Computed properties of Ti2TaNb5 (P42/mmc)

Ti2TaNb5 was built from Ti2TaMo5 (I4/mmm) by rearranging the Ti and Ta atoms into a pattern of space group P42/mmc, then replacing Mo by Nb.

Method
VASP relaxed the cell in r2SCAN, with PBE PAW potentials (Ti_sv, Nb_sv, Ta_pv), a 450 eV cutoff, Gaussian smearing of 0.1 eV. A copy was also relaxed with PBEsol (Quantum ESPRESSO), the machine-learned potential PET-MAD-S 1.6 and N12 (VASP).

Computing times, on virtual CPUs of a shared Intel Xeon server
Method | k-points | One run
r2SCAN (VASP) | 6×6×6 | not given
PBEsol (Quantum ESPRESSO) | 6×6×6 | 6.4 min on 16 CPUs
N12 (VASP) | 6×6×6 | not given
PET-MAD-S 1.6 | n/a | under 1 s on 1 CPU
One run is the wall time to compute the 16-atom cell from scratch, at fixed geometry with those k-points, plus any analysis of its bands, orbitals and charges, which differs between methods.

N12 is a nonseparable gradient functional of the Minnesota family, fitted to molecules and solids. The density of states is a broadened average over interpolated bands, and can be 20% or more from the value at the Fermi level itself.

Structure
data_Ti2TaNb5
_symmetry_space_group_name_H-M 'P42/mmc'
_symmetry_Int_Tables_number 131
_cell_length_a 6.564
_cell_length_b 6.564
_cell_length_c 6.58
_cell_angle_alpha 90
_cell_angle_beta 90
_cell_angle_gamma 90
loop_
_atom_site_label
_atom_site_fract_x
_atom_site_fract_y
_atom_site_fract_z
Ti1 0 0.5 0
Ti2 0 0 0
Ta1 0.5 0.5 0
Nb1 0.5 0 0
Nb2 0.2514 0.2514 0.25

Properties
Formation energy (eV/atom): r2SCAN gives 0.045, PBEsol gives 0.031, PET-MAD-S 1.6 gives 0.033, N12 gives 0.035
Volume per atom (Å³): r2SCAN gives 17.72, PBEsol gives 17.18, PET-MAD-S 1.6 gives 17.91, N12 gives 17.36
Bulk modulus (GPa): PET-MAD-S 1.6 gives 119
Density of states within 0.4 eV of E_F (states/eV per atom): r2SCAN gives 1.53, PBEsol gives 1.54, N12 gives 1.60

It has no band gap in r2SCAN, and the states at the Fermi level are mainly Nb d and Ti d.

Stability
At 0 K, PET-MAD-S 1.6 finds no imaginary vibration at the zone centre. In r2SCAN it is unstable against its elements.